Relaxed structures: InP

Films of InP with (110) faces were cut to different thicknesses. Each has the bulk's composition, and bare surfaces. The in-plane lattice was held at the bulk's, and all atoms relaxed.

The (110) surface of InP (F-43m), 6.3 Å film, relaxed in PBE (VASP):
6
Lattice="5.9586 0 0 0 4.2133 0 0 0 17.205" pbc="T T F"
P 4.485 0 6.273
In 3.187 2.107 6.846
In 5.711 0 8.603
P 1.288 2.107 8.603
In 3.187 2.107 10.359
P 4.485 0 10.932

The (110) surface of InP (F-43m), 10.5 Å film, relaxed in PBE (VASP):
10
Lattice="5.9586 0 0 0 4.2133 0 0 0 21.4101" pbc="T T F"
P 4.531 0 6.27
In 3.279 2.107 6.927
In 5.822 0 8.522
P 1.36 2.107 8.602
P 4.386 0 10.705
In 2.871 2.107 10.705
P 1.36 2.107 12.808
In 5.822 0 12.888
In 3.279 2.107 14.483
P 4.531 0 15.14
